Relaxed structures: CaMgGe

Films of CaMgGe with (100) faces were cut to different thicknesses. Each has the bulk's composition, and bare surfaces. The in-plane lattice was held at the bulk's, and all atoms relaxed.

CaMgGe (Pnma), relaxed in HSE03+SOC:
{"group": "Pnma", "cell": {"a": 7.522, "b": 4.454, "c": 8.37}, "sites": [["Ca", "4c", 0.0201, 0.25, 0.8198], ["Ge", "4c", 0.2306, 0.75, 0.6159], ["Mg", "4c", 0.143, 0.25, 0.4373]]}

The (100) surface of CaMgGe (Pnma), 7.4 Å film, relaxed in HSE06:
12
Lattice="4.451 0 0 0 8.3595 0 0 0 20.12" pbc="T T F"
Ca 1.113 6.818 6.721
Mg 1.113 3.521 7.473
Ge 3.338 5.154 7.88
Ge 1.113 0.942 8.347
Mg 3.338 7.887 8.967
Ca 3.338 2.619 9.812
Ca 1.113 5.741 10.308
Mg 1.113 0.473 11.153
Ge 3.338 7.417 11.773
Ge 1.113 3.206 12.24
Mg 3.338 4.839 12.647
Ca 3.338 1.541 13.399

The (100) surface of CaMgGe (Pnma), 7.4 Å film, relaxed in PBEsol:
12
Lattice="4.4221 0 0 0 8.2991 0 0 0 20.12" pbc="T T F"
Ca 1.106 6.767 6.727
Mg 1.106 3.502 7.489
Ge 3.317 5.128 7.918
Ge 1.106 0.932 8.357
Mg 3.317 7.808 8.976
Ca 3.317 2.609 9.83
Ca 1.106 5.69 10.29
Mg 1.106 0.491 11.144
Ge 3.317 7.368 11.763
Ge 1.106 3.171 12.202
Mg 3.317 4.797 12.631
Ca 3.317 1.532 13.393

The (100) surface of CaMgGe (Pnma), 7.4 Å film, relaxed in r2SCAN:
12
Lattice="4.4415 0 0 0 8.3252 0 0 0 20.12" pbc="T T F"
Ca 1.11 6.784 6.725
Mg 1.11 3.494 7.473
Ge 3.331 5.125 7.886
Ge 1.11 0.931 8.364
Mg 3.331 7.849 8.966
Ca 3.331 2.608 9.82
Ca 1.11 5.717 10.3
Mg 1.11 0.476 11.154
Ge 3.331 7.395 11.756
Ge 1.11 3.2 12.234
Mg 3.331 4.831 12.647
Ca 3.331 1.541 13.394

The (100) surface of CaMgGe (Pnma), 7.4 Å film, relaxed in r2SCAN+rVV10:
12
Lattice="4.4302 0 0 0 8.2989 0 0 0 20.12" pbc="T T F"
Ca 1.108 6.766 6.722
Mg 1.108 3.48 7.473
Ge 3.323 5.11 7.897
Ge 1.108 0.927 8.371
Mg 3.323 7.822 8.964
Ca 3.323 2.601 9.829
Ca 1.108 5.698 10.291
Mg 1.108 0.477 11.156
Ge 3.323 7.372 11.749
Ge 1.108 3.189 12.223
Mg 3.323 4.819 12.647
Ca 3.323 1.533 13.398

The (100) surface of CaMgGe (Pnma), 7.4 Å film, relaxed in HSE03+SOC:
12
Lattice="4.4541 0 0 0 8.3695 0 0 0 20.12" pbc="T T F"
Ca 1.114 6.829 6.714
Mg 1.114 3.527 7.469
Ge 3.341 5.16 7.878
Ge 1.114 0.944 8.344
Mg 3.341 7.896 8.967
Ca 3.341 2.625 9.812
Ca 1.114 5.745 10.308
Mg 1.114 0.473 11.153
Ge 3.341 7.425 11.776
Ge 1.114 3.209 12.242
Mg 3.341 4.842 12.651
Ca 3.341 1.54 13.406

The (100) surface of CaMgGe (Pnma), 11.1 Å film, relaxed in HSE06:
18
Lattice="4.451 0 0 0 8.3595 0 0 0 23.8289" pbc="T T F"
Ca 1.113 6.824 6.68
Mg 1.113 3.53 7.481
Ge 3.338 5.174 7.839
Ge 1.113 0.938 8.327
Mg 3.338 7.915 8.935
Ca 3.338 2.665 9.839
Ca 1.113 5.741 10.232
Mg 1.113 0.549 11.106
Ge 3.338 7.401 11.801
Ge 1.113 3.221 12.028
Mg 3.338 4.728 12.723
Ca 3.338 1.561 13.597
Ca 1.113 6.845 13.99
Mg 1.113 3.735 14.894
Ge 3.338 5.118 15.502
Ge 1.113 0.994 15.99
Mg 3.338 7.71 16.348
Ca 3.338 2.645 17.148

The (100) surface of CaMgGe (Pnma), 11.1 Å film, relaxed in PBEsol:
18
Lattice="4.4221 0 0 0 8.2991 0 0 0 23.8289" pbc="T T F"
Ca 1.106 6.778 6.733
Mg 1.106 3.514 7.526
Ge 3.317 5.151 7.898
Ge 1.106 0.931 8.361
Mg 3.317 7.846 8.968
Ca 3.317 2.645 9.858
Ca 1.106 5.696 10.248
Mg 1.106 0.542 11.122
Ge 3.317 7.34 11.814
Ge 1.106 3.191 12.015
Mg 3.317 4.691 12.706
Ca 3.317 1.546 13.581
Ca 1.106 6.794 13.971
Mg 1.106 3.697 14.86
Ge 3.317 5.08 15.468
Ge 1.106 1.002 15.931
Mg 3.317 7.663 16.303
Ca 3.317 2.628 17.096

The (100) surface of CaMgGe (Pnma), 11.1 Å film, relaxed in r2SCAN:
18
Lattice="4.4415 0 0 0 8.3252 0 0 0 23.8289" pbc="T T F"
Ca 1.11 6.793 6.691
Mg 1.11 3.504 7.48
Ge 3.331 5.147 7.853
Ge 1.11 0.929 8.345
Mg 3.331 7.881 8.941
Ca 3.331 2.657 9.846
Ca 1.11 5.723 10.23
Mg 1.11 0.554 11.109
Ge 3.331 7.383 11.796
Ge 1.11 3.22 12.033
Mg 3.331 4.716 12.72
Ca 3.331 1.56 13.599
Ca 1.11 6.819 13.983
Mg 1.11 3.718 14.888
Ge 3.331 5.092 15.484
Ge 1.11 0.984 15.976
Mg 3.331 7.667 16.349
Ca 3.331 2.63 17.138

The (100) surface of CaMgGe (Pnma), 11.1 Å film, relaxed in r2SCAN+rVV10:
18
Lattice="4.4302 0 0 0 8.2989 0 0 0 23.8289" pbc="T T F"
Ca 1.108 6.776 6.695
Mg 1.108 3.49 7.486
Ge 3.323 5.132 7.87
Ge 1.108 0.926 8.359
Mg 3.323 7.852 8.948
Ca 3.323 2.647 9.853
Ca 1.108 5.705 10.228
Mg 1.108 0.553 11.118
Ge 3.323 7.36 11.797
Ge 1.108 3.21 12.032
Mg 3.323 4.702 12.711
Ca 3.323 1.556 13.601
Ca 1.108 6.797 13.976
Mg 1.108 3.703 14.881
Ge 3.323 5.075 15.47
Ge 1.108 0.982 15.959
Mg 3.323 7.64 16.343
Ca 3.323 2.626 17.134

The (100) surface of CaMgGe (Pnma), 11.1 Å film, relaxed in HSE03+SOC:
18
Lattice="4.4541 0 0 0 8.3695 0 0 0 23.8289" pbc="T T F"
Ca 1.114 6.835 6.673
Mg 1.114 3.537 7.475
Ge 3.341 5.18 7.835
Ge 1.114 0.94 8.321
Mg 3.341 7.924 8.933
Ca 3.341 2.669 9.836
Ca 1.114 5.745 10.23
Mg 1.114 0.547 11.105
Ge 3.341 7.408 11.801
Ge 1.114 3.224 12.028
Mg 3.341 4.732 12.724
Ca 3.341 1.56 13.599
Ca 1.114 6.854 13.993
Mg 1.114 3.74 14.896
Ge 3.341 5.125 15.508
Ge 1.114 0.995 15.994
Mg 3.341 7.721 16.354
Ca 3.341 2.65 17.156

The (100) surface of CaMgGe (Pnma), 14.8 Å film, relaxed in HSE06:
24
Lattice="4.451 0 0 0 8.3595 0 0 0 27.5379" pbc="T T F"
Ca 1.113 6.818 6.655
Mg 1.113 3.521 7.451
Ge 3.338 5.163 7.801
Ge 1.113 0.931 8.32
Mg 3.338 7.902 8.916
Ca 3.338 2.663 9.819
Ca 1.113 5.733 10.2
Mg 1.113 0.536 11.093
Ge 3.338 7.373 11.761
Ge 1.113 3.229 12.003
Mg 3.338 4.705 12.699
Ca 3.338 1.511 13.605
Ca 1.113 6.849 13.933
Mg 1.113 3.655 14.839
Ge 3.338 5.131 15.535
Ge 1.113 0.987 15.777
Mg 3.338 7.823 16.445
Ca 3.338 2.627 17.338
Ca 1.113 5.697 17.719
Mg 1.113 0.458 18.622
Ge 3.338 7.428 19.218
Ge 1.113 3.197 19.737
Mg 3.338 4.839 20.087
Ca 3.338 1.542 20.882

The (100) surface of CaMgGe (Pnma), 14.8 Å film, relaxed in PBEsol:
24
Lattice="4.4221 0 0 0 8.2991 0 0 0 27.5379" pbc="T T F"
Ca 1.106 6.774 6.729
Mg 1.106 3.508 7.518
Ge 3.317 5.143 7.881
Ge 1.106 0.927 8.377
Mg 3.317 7.836 8.97
Ca 3.317 2.647 9.86
Ca 1.106 5.69 10.238
Mg 1.106 0.532 11.132
Ge 3.317 7.313 11.797
Ge 1.106 3.201 12.006
Mg 3.317 4.67 12.709
Ca 3.317 1.501 13.606
Ca 1.106 6.798 13.932
Mg 1.106 3.629 14.829
Ge 3.317 5.098 15.532
Ge 1.106 0.987 15.741
Mg 3.317 7.767 16.406
Ca 3.317 2.609 17.3
Ca 1.106 5.652 17.678
Mg 1.106 0.463 18.568
Ge 3.317 7.372 19.161
Ge 1.106 3.156 19.657
Mg 3.317 4.791 20.02
Ca 3.317 1.525 20.809

The (100) surface of CaMgGe (Pnma), 14.8 Å film, relaxed in r2SCAN:
24
Lattice="4.4415 0 0 0 8.3252 0 0 0 27.5379" pbc="T T F"
Ca 1.11 6.786 6.671
Mg 1.11 3.496 7.456
Ge 3.331 5.136 7.82
Ge 1.11 0.922 8.341
Mg 3.331 7.868 8.926
Ca 3.331 2.655 9.831
Ca 1.11 5.714 10.204
Mg 1.11 0.54 11.098
Ge 3.331 7.353 11.763
Ge 1.11 3.226 12.008
Mg 3.331 4.69 12.703
Ca 3.331 1.508 13.608
Ca 1.11 6.817 13.929
Mg 1.11 3.635 14.835
Ge 3.331 5.099 15.529
Ge 1.11 0.973 15.775
Mg 3.331 7.785 16.439
Ca 3.331 2.612 17.334
Ca 1.11 5.671 17.707
Mg 1.11 0.457 18.612
Ge 3.331 7.403 19.197
Ge 1.11 3.189 19.718
Mg 3.331 4.83 20.082
Ca 3.331 1.539 20.867

The (100) surface of CaMgGe (Pnma), 14.8 Å film, relaxed in r2SCAN+rVV10:
24
Lattice="4.4302 0 0 0 8.2989 0 0 0 27.5379" pbc="T T F"
Ca 1.108 6.769 6.681
Mg 1.108 3.481 7.467
Ge 3.323 5.121 7.844
Ge 1.108 0.919 8.36
Mg 3.323 7.84 8.939
Ca 3.323 2.646 9.844
Ca 1.108 5.696 10.208
Mg 1.108 0.54 11.112
Ge 3.323 7.33 11.771
Ge 1.108 3.216 12.014
Mg 3.323 4.677 12.704
Ca 3.323 1.506 13.611
Ca 1.108 6.793 13.927
Mg 1.108 3.622 14.834
Ge 3.323 5.082 15.524
Ge 1.108 0.969 15.767
Mg 3.323 7.759 16.426
Ca 3.323 2.603 17.33
Ca 1.108 5.653 17.694
Mg 1.108 0.459 18.599
Ge 3.323 7.38 19.178
Ge 1.108 3.178 19.694
Mg 3.323 4.818 20.071
Ca 3.323 1.53 20.857

The (100) surface of CaMgGe (Pnma), 14.8 Å film, relaxed in HSE03+SOC:
24
Lattice="4.4541 0 0 0 8.3695 0 0 0 27.5379" pbc="T T F"
Ca 1.114 6.829 6.646
Mg 1.114 3.528 7.443
Ge 3.341 5.17 7.795
Ge 1.114 0.934 8.313
Mg 3.341 7.911 8.912
Ca 3.341 2.668 9.815
Ca 1.114 5.737 10.196
Mg 1.114 0.535 11.089
Ge 3.341 7.38 11.759
Ge 1.114 3.231 12
Mg 3.341 4.709 12.698
Ca 3.341 1.51 13.605
Ca 1.114 6.859 13.933
Mg 1.114 3.661 14.84
Ge 3.341 5.138 15.538
Ge 1.114 0.989 15.779
Mg 3.341 7.835 16.449
Ca 3.341 2.633 17.342
Ca 1.114 5.702 17.723
Mg 1.114 0.458 18.626
Ge 3.341 7.435 19.225
Ge 1.114 3.2 19.742
Mg 3.341 4.841 20.095
Ca 3.341 1.54 20.892

The (100) surface of CaMgGe (Pnma), 18.5 Å film, relaxed in HSE06:
30
Lattice="4.451 0 0 0 8.3595 0 0 0 31.2469" pbc="T T F"
Ca 1.113 6.826 6.632
Mg 1.113 3.527 7.423
Ge 3.338 5.169 7.779
Ge 1.113 0.941 8.295
Mg 3.338 7.909 8.891
Ca 3.338 2.667 9.796
Ca 1.113 5.738 10.175
Mg 1.113 0.542 11.067
Ge 3.338 7.381 11.728
Ge 1.113 3.232 11.992
Mg 3.338 4.713 12.675
Ca 3.338 1.508 13.587
Ca 1.113 6.851 13.902
Mg 1.113 3.661 14.823
Ge 3.338 5.151 15.494
Ge 1.113 0.971 15.753
Mg 3.338 7.841 16.424
Ca 3.338 2.671 17.345
Ca 1.113 5.688 17.66
Mg 1.113 0.534 18.572
Ge 3.338 7.411 19.255
Ge 1.113 3.201 19.519
Mg 3.338 4.721 20.18
Ca 3.338 1.558 21.072
Ca 1.113 6.846 21.451
Mg 1.113 3.73 22.356
Ge 3.338 5.121 22.952
Ge 1.113 0.989 23.468
Mg 3.338 7.707 23.824
Ca 3.338 2.646 24.615

The (100) surface of CaMgGe (Pnma), 18.5 Å film, relaxed in PBEsol:
30
Lattice="4.4221 0 0 0 8.2991 0 0 0 31.2469" pbc="T T F"
Ca 1.106 6.781 6.727
Mg 1.106 3.512 7.511
Ge 3.317 5.148 7.879
Ge 1.106 0.935 8.374
Mg 3.317 7.842 8.967
Ca 3.317 2.65 9.858
Ca 1.106 5.693 10.234
Mg 1.106 0.536 11.128
Ge 3.317 7.318 11.786
Ge 1.106 3.202 12.018
Mg 3.317 4.676 12.706
Ca 3.317 1.496 13.609
Ca 1.106 6.798 13.924
Mg 1.106 3.634 14.835
Ge 3.317 5.119 15.512
Ge 1.106 0.969 15.735
Mg 3.317 7.783 16.412
Ca 3.317 2.649 17.323
Ca 1.106 5.645 17.638
Mg 1.106 0.527 18.541
Ge 3.317 7.352 19.229
Ge 1.106 3.169 19.461
Mg 3.317 4.686 20.119
Ca 3.317 1.544 21.013
Ca 1.106 6.799 21.388
Mg 1.106 3.692 22.28
Ge 3.317 5.084 22.872
Ge 1.106 0.998 23.367
Mg 3.317 7.662 23.736
Ca 3.317 2.631 24.52

The (100) surface of CaMgGe (Pnma), 18.5 Å film, relaxed in r2SCAN:
30
Lattice="4.4415 0 0 0 8.3252 0 0 0 31.2469" pbc="T T F"
Ca 1.11 6.793 6.651
Mg 1.11 3.501 7.431
Ge 3.331 5.143 7.801
Ge 1.11 0.931 8.318
Mg 3.331 7.874 8.905
Ca 3.331 2.659 9.812
Ca 1.11 5.718 10.183
Mg 1.11 0.546 11.077
Ge 3.331 7.36 11.734
Ge 1.11 3.23 12
Mg 3.331 4.699 12.683
Ca 3.331 1.506 13.594
Ca 1.11 6.821 13.904
Mg 1.11 3.643 14.821
Ge 3.331 5.121 15.494
Ge 1.11 0.959 15.753
Mg 3.331 7.806 16.426
Ca 3.331 2.658 17.343
Ca 1.11 5.668 17.653
Mg 1.11 0.536 18.563
Ge 3.331 7.392 19.247
Ge 1.11 3.198 19.513
Mg 3.331 4.709 20.17
Ca 3.331 1.556 21.064
Ca 1.11 6.821 21.435
Mg 1.11 3.712 22.342
Ge 3.331 5.094 22.928
Ge 1.11 0.98 23.446
Mg 3.331 7.664 23.816
Ca 3.331 2.631 24.596

The (100) surface of CaMgGe (Pnma), 18.5 Å film, relaxed in r2SCAN+rVV10:
30
Lattice="4.4302 0 0 0 8.2989 0 0 0 31.2469" pbc="T T F"
Ca 1.108 6.777 6.667
Mg 1.108 3.488 7.45
Ge 3.323 5.127 7.832
Ge 1.108 0.928 8.345
Mg 3.323 7.847 8.925
Ca 3.323 2.65 9.831
Ca 1.108 5.701 10.194
Mg 1.108 0.546 11.097
Ge 3.323 7.337 11.749
Ge 1.108 3.22 12.012
Mg 3.323 4.685 12.69
Ca 3.323 1.503 13.602
Ca 1.108 6.796 13.908
Mg 1.108 3.629 14.826
Ge 3.323 5.104 15.496
Ge 1.108 0.955 15.751
Mg 3.323 7.779 16.421
Ca 3.323 2.647 17.339
Ca 1.108 5.653 17.644
Mg 1.108 0.536 18.557
Ge 3.323 7.37 19.235
Ge 1.108 3.188 19.498
Mg 3.323 4.695 20.15
Ca 3.323 1.551 21.053
Ca 1.108 6.8 21.416
Mg 1.108 3.697 22.322
Ge 3.323 5.077 22.902
Ge 1.108 0.978 23.415
Mg 3.323 7.637 23.797
Ca 3.323 2.627 24.58

The (100) surface of CaMgGe (Pnma), 18.5 Å film, relaxed in HSE03+SOC:
30
Lattice="4.4541 0 0 0 8.3695 0 0 0 31.2469" pbc="T T F"
Ca 1.114 6.837 6.621
Mg 1.114 3.534 7.413
Ge 3.341 5.176 7.771
Ge 1.114 0.943 8.285
Mg 3.341 7.919 8.885
Ca 3.341 2.671 9.79
Ca 1.114 5.741 10.169
Mg 1.114 0.54 11.061
Ge 3.341 7.388 11.725
Ge 1.114 3.234 11.987
Mg 3.341 4.717 12.672
Ca 3.341 1.508 13.585
Ca 1.114 6.861 13.901
Mg 1.114 3.667 14.821
Ge 3.341 5.158 15.495
Ge 1.114 0.973 15.752
Mg 3.341 7.852 16.426
Ca 3.341 2.676 17.346
Ca 1.114 5.693 17.662
Mg 1.114 0.532 18.575
Ge 3.341 7.418 19.26
Ge 1.114 3.203 19.522
Mg 3.341 4.725 20.186
Ca 3.341 1.557 21.078
Ca 1.114 6.856 21.457
Mg 1.114 3.734 22.362
Ge 3.341 5.128 22.961
Ge 1.114 0.991 23.476
Mg 3.341 7.719 23.834
Ca 3.341 2.652 24.626
